Ag6Cd2HgSn3S6Se6 (P1)

This crystal was derived from Ag2HgSnS2Se2 (C2) by rearranging the Sn and Hg atoms into a pattern of space group P1, then replacing 66.7% of the Hg by Cd in an ordered pattern.

How was it computed?
We optimised the atoms and lattice with plane-wave HSE06 in VASP. For comparison we relaxed it with r2SCAN (VASP).

Computing times, on virtual CPUs of a shared AMD EPYC server
Method | k-points | One run
HSE06 (VASP) | 2×2×1 | 7.6 min on 16 CPUs
r2SCAN (VASP) | 3×3×2 | 4.8 min on 16 CPUs
One run is the wall time to compute the 24-atom cell from scratch, at fixed geometry with those k-points, plus any analysis of its bands, orbitals and charges, which differs between methods. Semilocal runs correct the energies, forces and stresses of HSE06 (VASP) for a coarse k-mesh, and a single run's time leaves them out.

Spin-orbit coupling is left out of the properties listed below, though the crystal holds Hg. The formation energy's elemental references include the S8 molecule. The HSE06 k-mesh is coarse, which can put its gap about 0.1 eV off.

What does the calculation predict?
Property | Method and value
Band gap (eV) | HSE06 gives 0.87, r2SCAN gives 0.21
Formation energy (eV/atom) | HSE06 gives −0.376, r2SCAN gives −0.360
Volume per atom (Å³) | HSE06 gives 26.56, r2SCAN gives 26.30

In HSE06 the valence edge is mainly Se p, Ag d and S p.

What is known of its stability?
At 0 K, the machine-learned potential PET-OMAD-S finds no imaginary vibration at the zone centre.

Where are the atoms?
The crystal is triclinic (P1). Its primitive cell in POSCAR format:
Ag6Cd2HgSn3S6Se6
1.0
4.3065 -2.9235 5.3426
-2.5441 5.8507 5.2961
-6.8351 -8.7622 -0.0565
S Se Ag Sn Hg Cd
6 6 6 3 1 2
Direct
0.8024 0.5481 0.5999
0.173 0.2232 0.9436
0.4878 0.872 0.2488
0.6695 0.9514 0.9141
0.0034 0.6128 0.2527
0.3459 0.2942 0.585
0.8632 0.0441 0.5905
0.14 0.7091 0.9152
0.4914 0.3806 0.2673
0.3338 0.7969 0.589
0.6587 0.4615 0.9208
0.991 0.1389 0.2581
0.333 0.9313 0.8483
0.6716 0.6038 0.18
0.0143 0.276 0.5176
0.9935 0.7289 0.5002
0.3146 0.4114 0.8305
0.6531 0.0584 0.1595
0.812 0.673 0.8425
0.1565 0.3402 0.1766
0.4805 0.5072 0.5211
0.5428 0.9949 0.4872
0.8475 0.165 0.8405
0.164 0.8336 0.1777